Relaxed structures: PtCo2Al6

In PtCo2Al6 at 4 GPa, every Pt atom was replaced by Ni or Ir. Each began in the structure of PtCo2Al6, and the atoms and the lattice relaxed at 4 GPa within its symmetry.

NiCo2Al6 (P4/mmm), at 4 GPa, relaxed in PBE (VASP):
{"group": "P4/mmm", "cell": {"a": 4.083, "c": 7.88}, "sites": [["Al", "2e", 0, 0.5, 0.5], ["Al", "4i", 0, 0.5, 0.1691], ["Co", "2g", 0, 0, 0.3322], ["Ni", "1a", 0, 0, 0]]}

IrCo2Al6 (P4/mmm), at 4 GPa, relaxed in PBE (VASP):
{"group": "P4/mmm", "cell": {"a": 4.129, "c": 8.07}, "sites": [["Al", "2e", 0, 0.5, 0.5], ["Al", "4i", 0, 0.5, 0.1765], ["Co", "2g", 0, 0, 0.3397], ["Ir", "1a", 0, 0, 0]]}
